Ca2AgInSe4 (I-42m)

This crystal was derived from Mg2AgInSe4 (I-42m) by replacing Mg by Ca.

Method
Structure relaxed by HSE06 in the program VASP. Also run on that structure: SCAN (GPAW). Relaxed separately: r2SCAN (VASP) and the machine-learned potential PET-MAD-S 1.6.

Computing times, on virtual CPUs of a shared Intel Xeon server
Method | k-points | One run
HSE06 (VASP) | 2×2×2 | not given
r2SCAN (VASP) | 6×6×6 | not given
SCAN (GPAW) | 6×6×6 | 11 min on 4 CPUs
PET-MAD-S 1.6 | n/a | under 1 s on 1 CPU
One run is the wall time to compute the 8-atom cell from scratch, at fixed geometry with those k-points, plus any analysis of its bands, orbitals and charges, which differs between methods. Semilocal runs correct the energies, forces and stresses of HSE06 (VASP) for a coarse k-mesh, and a single run's time leaves them out.

The HSE06 k-mesh is coarse, which can put its gap about 0.1 eV off.

Structure
The crystal is tetragonal (I-42m). Its primitive cell in POSCAR format:
Ca2AgInSe4
1.0
-3.2118 3.2118 6.1896
3.2118 -3.2118 6.1896
3.2118 3.2118 -6.1896
Ca Se Ag In
2 4 1 1
Direct
0.25 0.75 0.5
0.75 0.25 0.5
0.1455 0.6266 0
0.3734 0.3734 0.5189
0.6266 0.1455 0
0.8545 0.8545 0.4811
0 0 0
0.5 0.5 0

Ca has 4 Se at 2.83 Å; In has 4 Se at 2.60 Å; Ag has 4 Se at 2.75 Å.

Stability
At 0 K, PBEsol in the program VASP finds no imaginary vibration at the zone centre.

Properties
Band gap (eV): HSE06 gives 2.32, r2SCAN gives 1.69, SCAN gives 1.63
Formation energy (eV/atom): HSE06 gives −1.228, r2SCAN gives −1.247, PET-MAD-S 1.6 gives −1.241
Volume per atom (Å³): HSE06 gives 31.93, r2SCAN gives 31.75, PET-MAD-S 1.6 gives 31.61
Bulk modulus (GPa): HSE06 gives 38, r2SCAN gives 40, PET-MAD-S 1.6 gives 39
Harmonic-mean electron mass (m_e): r2SCAN gives 0.228
Harmonic-mean hole mass (m_e): r2SCAN gives 3.65
Shear modulus (GPa): HSE06 gives 7, r2SCAN gives 6, PET-MAD-S 1.6 gives 4

In HSE06 the gap is indirect; the conduction edge is mainly Se s, In s and Ag s.